Relaxed structures: TiMo3S6Te2

Biaxial strain was applied to TiMo3S6Te2 in the (0001) plane. Positive strain is tensile. The atoms and the rest of the lattice relaxed, so that the only stress is the imposed one.

TiMo3S6Te2 (P3m1), relaxed in r2SCAN+D3(BJ) (our DFT code):
{"group": "P3m1", "cell": {"a": 3.295, "c": 25.448}, "sites": [["Mo", "1b", "1/3", "2/3", 0.3948], ["Mo", "1c", "2/3", "1/3", 0.1047], ["Mo", "1c", "2/3", "1/3", 0.6313], ["S", "1b", "1/3", "2/3", 0.0465], ["S", "1b", "1/3", "2/3", 0.5718], ["S", "1b", "1/3", "2/3", 0.6909], ["S", "1c", "2/3", "1/3", 0.4531], ["S", "1c", "2/3", "1/3", 0.8101], ["S", "1c", "2/3", "1/3", 0.9281], ["Te", "1b", "1/3", "2/3", 0.1798], ["Te", "1c", "2/3", "1/3", 0.3197], ["Ti", "1b", "1/3", "2/3", 0.8691]]}

TiMo3S6Te2 (P3m1), relaxed in rVV10 (our DFT code):
{"group": "P3m1", "cell": {"a": 3.346, "c": 25.604}, "sites": [["Mo", "1b", "1/3", "2/3", 0.3958], ["Mo", "1c", "2/3", "1/3", 0.1034], ["Mo", "1c", "2/3", "1/3", 0.632], ["S", "1b", "1/3", "2/3", 0.0449], ["S", "1b", "1/3", "2/3", 0.572], ["S", "1b", "1/3", "2/3", 0.692], ["S", "1c", "2/3", "1/3", 0.4544], ["S", "1c", "2/3", "1/3", 0.8096], ["S", "1c", "2/3", "1/3", 0.928], ["Te", "1b", "1/3", "2/3", 0.1795], ["Te", "1c", "2/3", "1/3", 0.3197], ["Ti", "1b", "1/3", "2/3", 0.8688]]}

TiMo3S6Te2 (P3m1), relaxed in HSE06+D3(BJ) (our DFT code):
{"group": "P3m1", "cell": {"a": 3.232, "c": 24.493}, "sites": [["Mo", "1b", "1/3", "2/3", 0.3926], ["Mo", "1c", "2/3", "1/3", 0.1074], ["Mo", "1c", "2/3", "1/3", 0.6301], ["S", "1b", "1/3", "2/3", 0.0469], ["S", "1b", "1/3", "2/3", 0.5684], ["S", "1b", "1/3", "2/3", 0.6919], ["S", "1c", "2/3", "1/3", 0.4531], ["S", "1c", "2/3", "1/3", 0.8088], ["S", "1c", "2/3", "1/3", 0.931], ["Te", "1b", "1/3", "2/3", 0.1851], ["Te", "1c", "2/3", "1/3", 0.3149], ["Ti", "1b", "1/3", "2/3", 0.8699]]}

TiMo3S6Te2 (P3m1), relaxed in LDA (CP2K):
{"group": "P3m1", "cell": {"a": 3.256, "c": 24.717}, "sites": [["Mo", "1b", "1/3", "2/3", 0.3976], ["Mo", "1c", "2/3", "1/3", 0.1007], ["Mo", "1c", "2/3", "1/3", 0.6334], ["S", "1b", "1/3", "2/3", 0.041], ["S", "1b", "1/3", "2/3", 0.5722], ["S", "1b", "1/3", "2/3", 0.6947], ["S", "1c", "2/3", "1/3", 0.4574], ["S", "1c", "2/3", "1/3", 0.8079], ["S", "1c", "2/3", "1/3", 0.9285], ["Te", "1b", "1/3", "2/3", 0.1788], ["Te", "1c", "2/3", "1/3", 0.3195], ["Ti", "1b", "1/3", "2/3", 0.8682]]}

TiMo3S6Te2 (P3m1), -1.5% biaxial strain in the (0001) plane, relaxed in r2SCAN+D3(BJ) (our DFT code):
{"group": "P3m1", "cell": {"a": 3.245, "c": 25.606}, "sites": [["Mo", "1b", "1/3", "2/3", 0.3949], ["Mo", "1c", "2/3", "1/3", 0.1048], ["Mo", "1c", "2/3", "1/3", 0.6313], ["S", "1b", "1/3", "2/3", 0.0463], ["S", "1b", "1/3", "2/3", 0.5716], ["S", "1b", "1/3", "2/3", 0.691], ["S", "1c", "2/3", "1/3", 0.4534], ["S", "1c", "2/3", "1/3", 0.8099], ["S", "1c", "2/3", "1/3", 0.9281], ["Te", "1b", "1/3", "2/3", 0.1803], ["Te", "1c", "2/3", "1/3", 0.3193], ["Ti", "1b", "1/3", "2/3", 0.8691]]}

TiMo3S6Te2 (P3m1), -1.5% biaxial strain in the (0001) plane, relaxed in rVV10 (our DFT code):
{"group": "P3m1", "cell": {"a": 3.296, "c": 25.796}, "sites": [["Mo", "1b", "1/3", "2/3", 0.3959], ["Mo", "1c", "2/3", "1/3", 0.1035], ["Mo", "1c", "2/3", "1/3", 0.6319], ["S", "1b", "1/3", "2/3", 0.0447], ["S", "1b", "1/3", "2/3", 0.5718], ["S", "1b", "1/3", "2/3", 0.692], ["S", "1c", "2/3", "1/3", 0.4547], ["S", "1c", "2/3", "1/3", 0.8094], ["S", "1c", "2/3", "1/3", 0.9279], ["Te", "1b", "1/3", "2/3", 0.1799], ["Te", "1c", "2/3", "1/3", 0.3195], ["Ti", "1b", "1/3", "2/3", 0.8687]]}

TiMo3S6Te2 (P3m1), -1.5% biaxial strain in the (0001) plane, relaxed in HSE06+D3(BJ) (our DFT code):
{"group": "P3m1", "cell": {"a": 3.183, "c": 24.619}, "sites": [["Mo", "1b", "1/3", "2/3", 0.3927], ["Mo", "1c", "2/3", "1/3", 0.1073], ["Mo", "1c", "2/3", "1/3", 0.6302], ["S", "1b", "1/3", "2/3", 0.0464], ["S", "1b", "1/3", "2/3", 0.5682], ["S", "1b", "1/3", "2/3", 0.6922], ["S", "1c", "2/3", "1/3", 0.4536], ["S", "1c", "2/3", "1/3", 0.8085], ["S", "1c", "2/3", "1/3", 0.9311], ["Te", "1b", "1/3", "2/3", 0.1855], ["Te", "1c", "2/3", "1/3", 0.3145], ["Ti", "1b", "1/3", "2/3", 0.8698]]}

TiMo3S6Te2 (P3m1), -1.5% biaxial strain in the (0001) plane, relaxed in LDA (CP2K):
{"group": "P3m1", "cell": {"a": 3.207, "c": 24.89}, "sites": [["Mo", "1b", "1/3", "2/3", 0.3976], ["Mo", "1c", "2/3", "1/3", 0.1006], ["Mo", "1c", "2/3", "1/3", 0.6335], ["S", "1b", "1/3", "2/3", 0.0407], ["S", "1b", "1/3", "2/3", 0.572], ["S", "1b", "1/3", "2/3", 0.6949], ["S", "1c", "2/3", "1/3", 0.4577], ["S", "1c", "2/3", "1/3", 0.8078], ["S", "1c", "2/3", "1/3", 0.9286], ["Te", "1b", "1/3", "2/3", 0.1791], ["Te", "1c", "2/3", "1/3", 0.3192], ["Ti", "1b", "1/3", "2/3", 0.8682]]}

TiMo3S6Te2 (P3m1), +1.5% biaxial strain in the (0001) plane, relaxed in r2SCAN+D3(BJ) (our DFT code):
{"group": "P3m1", "cell": {"a": 3.344, "c": 25.289}, "sites": [["Mo", "1b", "1/3", "2/3", 0.3947], ["Mo", "1c", "2/3", "1/3", 0.1046], ["Mo", "1c", "2/3", "1/3", 0.6314], ["S", "1b", "1/3", "2/3", 0.0467], ["S", "1b", "1/3", "2/3", 0.5721], ["S", "1b", "1/3", "2/3", 0.6908], ["S", "1c", "2/3", "1/3", 0.4527], ["S", "1c", "2/3", "1/3", 0.8103], ["S", "1c", "2/3", "1/3", 0.9281], ["Te", "1b", "1/3", "2/3", 0.1793], ["Te", "1c", "2/3", "1/3", 0.32], ["Ti", "1b", "1/3", "2/3", 0.8692]]}

TiMo3S6Te2 (P3m1), +1.5% biaxial strain in the (0001) plane, relaxed in rVV10 (our DFT code):
{"group": "P3m1", "cell": {"a": 3.396, "c": 25.41}, "sites": [["Mo", "1b", "1/3", "2/3", 0.3957], ["Mo", "1c", "2/3", "1/3", 0.1033], ["Mo", "1c", "2/3", "1/3", 0.6321], ["S", "1b", "1/3", "2/3", 0.045], ["S", "1b", "1/3", "2/3", 0.5722], ["S", "1b", "1/3", "2/3", 0.692], ["S", "1c", "2/3", "1/3", 0.4541], ["S", "1c", "2/3", "1/3", 0.8097], ["S", "1c", "2/3", "1/3", 0.9281], ["Te", "1b", "1/3", "2/3", 0.1792], ["Te", "1c", "2/3", "1/3", 0.3198], ["Ti", "1b", "1/3", "2/3", 0.8688]]}

TiMo3S6Te2 (P3m1), +1.5% biaxial strain in the (0001) plane, relaxed in HSE06+D3(BJ) (our DFT code):
{"group": "P3m1", "cell": {"a": 3.28, "c": 24.366}, "sites": [["Mo", "1b", "1/3", "2/3", 0.3924], ["Mo", "1c", "2/3", "1/3", 0.1074], ["Mo", "1c", "2/3", "1/3", 0.6301], ["S", "1b", "1/3", "2/3", 0.0473], ["S", "1b", "1/3", "2/3", 0.5687], ["S", "1b", "1/3", "2/3", 0.6916], ["S", "1c", "2/3", "1/3", 0.4526], ["S", "1c", "2/3", "1/3", 0.809], ["S", "1c", "2/3", "1/3", 0.9309], ["Te", "1b", "1/3", "2/3", 0.1847], ["Te", "1c", "2/3", "1/3", 0.3152], ["Ti", "1b", "1/3", "2/3", 0.87]]}

TiMo3S6Te2 (P3m1), +1.5% biaxial strain in the (0001) plane, relaxed in LDA (CP2K):
{"group": "P3m1", "cell": {"a": 3.305, "c": 24.544}, "sites": [["Mo", "1b", "1/3", "2/3", 0.3974], ["Mo", "1c", "2/3", "1/3", 0.1008], ["Mo", "1c", "2/3", "1/3", 0.6335], ["S", "1b", "1/3", "2/3", 0.0414], ["S", "1b", "1/3", "2/3", 0.5724], ["S", "1b", "1/3", "2/3", 0.6946], ["S", "1c", "2/3", "1/3", 0.4569], ["S", "1c", "2/3", "1/3", 0.8081], ["S", "1c", "2/3", "1/3", 0.9285], ["Te", "1b", "1/3", "2/3", 0.1786], ["Te", "1c", "2/3", "1/3", 0.3196], ["Ti", "1b", "1/3", "2/3", 0.8682]]}

TiMo3S6Te2 (P3m1), +3% biaxial strain in the (0001) plane, relaxed in r2SCAN+D3(BJ) (our DFT code):
{"group": "P3m1", "cell": {"a": 3.394, "c": 25.13}, "sites": [["Mo", "1b", "1/3", "2/3", 0.3946], ["Mo", "1c", "2/3", "1/3", 0.1045], ["Mo", "1c", "2/3", "1/3", 0.6315], ["S", "1b", "1/3", "2/3", 0.0469], ["S", "1b", "1/3", "2/3", 0.5723], ["S", "1b", "1/3", "2/3", 0.6908], ["S", "1c", "2/3", "1/3", 0.4523], ["S", "1c", "2/3", "1/3", 0.8105], ["S", "1c", "2/3", "1/3", 0.9281], ["Te", "1b", "1/3", "2/3", 0.179], ["Te", "1c", "2/3", "1/3", 0.3202], ["Ti", "1b", "1/3", "2/3", 0.8693]]}

TiMo3S6Te2 (P3m1), +3% biaxial strain in the (0001) plane, relaxed in rVV10 (our DFT code):
{"group": "P3m1", "cell": {"a": 3.446, "c": 25.226}, "sites": [["Mo", "1b", "1/3", "2/3", 0.3955], ["Mo", "1c", "2/3", "1/3", 0.1033], ["Mo", "1c", "2/3", "1/3", 0.6322], ["S", "1b", "1/3", "2/3", 0.0452], ["S", "1b", "1/3", "2/3", 0.5724], ["S", "1b", "1/3", "2/3", 0.692], ["S", "1c", "2/3", "1/3", 0.4537], ["S", "1c", "2/3", "1/3", 0.8098], ["S", "1c", "2/3", "1/3", 0.9281], ["Te", "1b", "1/3", "2/3", 0.1789], ["Te", "1c", "2/3", "1/3", 0.3199], ["Ti", "1b", "1/3", "2/3", 0.8689]]}

TiMo3S6Te2 (P3m1), +3% biaxial strain in the (0001) plane, relaxed in HSE06+D3(BJ) (our DFT code):
{"group": "P3m1", "cell": {"a": 3.329, "c": 24.237}, "sites": [["Mo", "1b", "1/3", "2/3", 0.3923], ["Mo", "1c", "2/3", "1/3", 0.1074], ["Mo", "1c", "2/3", "1/3", 0.6302], ["S", "1b", "1/3", "2/3", 0.0476], ["S", "1b", "1/3", "2/3", 0.569], ["S", "1b", "1/3", "2/3", 0.6915], ["S", "1c", "2/3", "1/3", 0.4521], ["S", "1c", "2/3", "1/3", 0.8093], ["S", "1c", "2/3", "1/3", 0.9309], ["Te", "1b", "1/3", "2/3", 0.1843], ["Te", "1c", "2/3", "1/3", 0.3154], ["Ti", "1b", "1/3", "2/3", 0.8701]]}

TiMo3S6Te2 (P3m1), +3% biaxial strain in the (0001) plane, relaxed in LDA (CP2K):
{"group": "P3m1", "cell": {"a": 3.353, "c": 24.375}, "sites": [["Mo", "1b", "1/3", "2/3", 0.3971], ["Mo", "1c", "2/3", "1/3", 0.101], ["Mo", "1c", "2/3", "1/3", 0.6335], ["S", "1b", "1/3", "2/3", 0.0419], ["S", "1b", "1/3", "2/3", 0.5725], ["S", "1b", "1/3", "2/3", 0.6945], ["S", "1c", "2/3", "1/3", 0.4563], ["S", "1c", "2/3", "1/3", 0.8083], ["S", "1c", "2/3", "1/3", 0.9285], ["Te", "1b", "1/3", "2/3", 0.1784], ["Te", "1c", "2/3", "1/3", 0.3197], ["Ti", "1b", "1/3", "2/3", 0.8683]]}

TiMo3S6Te2 (P3m1), +3% biaxial strain in the (0001) plane, other dimensions held, relaxed in r2SCAN+D3(BJ) (our DFT code):
{"group": "P3m1", "cell": {"a": 3.394, "c": 25.448}, "sites": [["Mo", "1b", "1/3", "2/3", 0.3945], ["Mo", "1c", "2/3", "1/3", 0.1046], ["Mo", "1c", "2/3", "1/3", 0.6314], ["S", "1b", "1/3", "2/3", 0.0476], ["S", "1b", "1/3", "2/3", 0.5729], ["S", "1b", "1/3", "2/3", 0.69], ["S", "1c", "2/3", "1/3", 0.4516], ["S", "1c", "2/3", "1/3", 0.8112], ["S", "1c", "2/3", "1/3", 0.9276], ["Te", "1b", "1/3", "2/3", 0.1782], ["Te", "1c", "2/3", "1/3", 0.3209], ["Ti", "1b", "1/3", "2/3", 0.8694]]}

TiMo3S6Te2 (P3m1), +3% biaxial strain in the (0001) plane, other dimensions held, relaxed in rVV10 (our DFT code):
{"group": "P3m1", "cell": {"a": 3.446, "c": 25.599}, "sites": [["Mo", "1b", "1/3", "2/3", 0.3956], ["Mo", "1c", "2/3", "1/3", 0.1033], ["Mo", "1c", "2/3", "1/3", 0.6321], ["S", "1b", "1/3", "2/3", 0.046], ["S", "1b", "1/3", "2/3", 0.5731], ["S", "1b", "1/3", "2/3", 0.6911], ["S", "1c", "2/3", "1/3", 0.453], ["S", "1c", "2/3", "1/3", 0.8105], ["S", "1c", "2/3", "1/3", 0.9274], ["Te", "1b", "1/3", "2/3", 0.178], ["Te", "1c", "2/3", "1/3", 0.321], ["Ti", "1b", "1/3", "2/3", 0.8689]]}

TiMo3S6Te2 (P3m1), +3% biaxial strain in the (0001) plane, other dimensions held, relaxed in HSE06+D3(BJ) (our DFT code):
{"group": "P3m1", "cell": {"a": 3.329, "c": 24.492}, "sites": [["Mo", "1b", "1/3", "2/3", 0.392], ["Mo", "1c", "2/3", "1/3", 0.1079], ["Mo", "1c", "2/3", "1/3", 0.6299], ["S", "1b", "1/3", "2/3", 0.0486], ["S", "1b", "1/3", "2/3", 0.5692], ["S", "1b", "1/3", "2/3", 0.6906], ["S", "1c", "2/3", "1/3", 0.4513], ["S", "1c", "2/3", "1/3", 0.8099], ["S", "1c", "2/3", "1/3", 0.9305], ["Te", "1b", "1/3", "2/3", 0.184], ["Te", "1c", "2/3", "1/3", 0.3158], ["Ti", "1b", "1/3", "2/3", 0.8703]]}

TiMo3S6Te2 (P3m1), +3% biaxial strain in the (0001) plane, other dimensions held, relaxed in LDA (CP2K):
{"group": "P3m1", "cell": {"a": 3.353, "c": 24.718}, "sites": [["Mo", "1b", "1/3", "2/3", 0.3977], ["Mo", "1c", "2/3", "1/3", 0.1002], ["Mo", "1c", "2/3", "1/3", 0.6338], ["S", "1b", "1/3", "2/3", 0.0418], ["S", "1b", "1/3", "2/3", 0.5736], ["S", "1b", "1/3", "2/3", 0.6941], ["S", "1c", "2/3", "1/3", 0.4563], ["S", "1c", "2/3", "1/3", 0.8088], ["S", "1c", "2/3", "1/3", 0.9276], ["Te", "1b", "1/3", "2/3", 0.1767], ["Te", "1c", "2/3", "1/3", 0.3213], ["Ti", "1b", "1/3", "2/3", 0.8681]]}
